Crystal record: C10H6I6N2O2 (P-1)

C10H6I6N2O2 was built from C10H6F6N2O2 (P-1) by replacing F by I.

rVV10: plane-wave DFT (our DFT code), gave the structure
G0W0@r2SCAN: many-body GW (VASP), at the rVV10 geometry

Computing times, on virtual CPUs of a shared AMD EPYC server
Method | k-points | One run
rVV10 (our DFT code) | 4×4×2 | 77 s on 1 CPU
r2SCAN+D3(BJ) (VASP) | 4×4×2 | not given
TASK (VASP) | 4×4×2 | not given
DD-PBE0 (VASP) | 2×2×1 | not given
HSE06+D3(BJ) (our DFT code) | 3×3×2 | 96 s on 2 CPUs
G0W0@r2SCAN (VASP) | 2×2×1 | not given
evGW0@PBEsol (VASP) | 2×2×1 | not given
One run is the wall time to compute the 26-atom cell from scratch, at fixed geometry with those k-points, plus any analysis of its bands, orbitals and charges, which differs between methods. One run of DD-PBE0 (VASP) leaves out the run for its permittivity. Semilocal runs correct the energies, forces and stresses of HSE06+D3(BJ) (our DFT code) for a coarse k-mesh, and a single run's time leaves them out.

An atom moved by 1.8 Å as the cell relaxed, so its bonds may not be those that it was built with. The cell's proportions changed by 26% as it relaxed. The G0W0@r2SCAN gap is rough, as its basis and k-mesh aren't fully converged. Spin-orbit coupling is left out of the properties listed below, though the crystal holds I. The formation energy's elemental references include diamond-cubic C and the I2 molecule.

Property | Method and value
Band gap (eV) | rVV10 gives 1.50, G0W0@r2SCAN gives 2.82
Formation energy (eV/atom) | rVV10 gives −0.156
Volume per atom (Å³) | rVV10 gives 17.87
Bulk modulus (GPa) | rVV10 gives 11

In rVV10 the gap is nearly direct; the valence edge is mainly C p and I p. The self-consistent evGW0@PBEsol in the program VASP gives a band gap of 2.89 eV.

At 0 K, rVV10 finds no imaginary vibration at the zone centre.

data_C10H6I6N2O2
_symmetry_space_group_name_H-M 'P-1'
_symmetry_Int_Tables_number 2
_cell_length_a 6.433
_cell_length_b 6.608
_cell_length_c 11.31
_cell_angle_alpha 83.72
_cell_angle_beta 76.84
_cell_angle_gamma 85.37
loop_
_atom_site_label
_atom_site_fract_x
_atom_site_fract_y
_atom_site_fract_z
H1 0.2697 0.2148 0.5946
H2 0.6398 0.14 0.4782
H3 0.0163 0.437 0.6799
C1 0.2928 0.5426 0.5679
C2 0.3717 0.34 0.5531
C3 0.5779 0.2964 0.487
C4 0.0174 0.2556 0.314
C5 0.2088 0.2904 0.2032
N1 0.0873 0.5697 0.6436
O1 0.964 0.0809 0.3514
I1 0.4785 0.0752 0.2239
I2 0.0844 0.2124 0.0475
I3 0.3336 0.6013 0.1724